Cd5ZnP2Bi2 (Cmmm)

Cd5ZnP2Bi2 was derived from Cd5ZnP2As2 (Cmm2; itself made from Cd3As2 by substitution) by replacing As by Bi.

Method
PBEsol: plane-wave DFT (VASP), gave the structure
PET-OMat-S: machine-learned potential, relaxed for itself

Computing times, on virtual CPUs of a shared server
Method | k-points | One run
PBEsol (VASP) | 6×6×5 | 2.8 min on 4 CPUs
PET-OMat-S | n/a | under 1 s on 1 CPU
One run is the wall time to compute the 10-atom cell from scratch, at fixed geometry with those k-points, plus any analysis of its bands, orbitals and charges, which differs between methods.

A machine-learned potential finds that this structure, once disturbed, distorts and gains at least 25 meV per atom. The density of states is a broadened average over interpolated bands, and can be 20% or more from the value at the Fermi level itself. The formation energy's elemental references include orthorhombic P.

Structure
{"space_group": "Cmmm (No. 65)", "abc_angstrom": [8.684, 8.95, 6.954], "angles": [90, 90, 90], "sites": [["P", "4j", 0, 0.2517, 0.5], ["Zn", "2d", 0, 0, 0.5], ["Bi", "4g", 0.1801, 0, 0], ["Cd", "2b", 0, 0.5, 0], ["Cd", "8m", 0.25, 0.25, 0.271]]}

Stability
At 0 K, PET-OMat-S finds a vibration that is very soft or unstable. In PBEsol it is unstable against its elements.

Properties
Property | Method and value
Formation energy (eV/atom) | PBEsol gives 0.130, PET-OMat-S gives 0.065
Volume per atom (Å³) | PBEsol gives 27.03, PET-OMat-S gives 29.09
Bulk modulus (GPa) | PET-OMat-S gives 31
Density of states within 0.4 eV of E_F (states/eV per atom) | PBEsol gives 0.17

It has no band gap in PBEsol.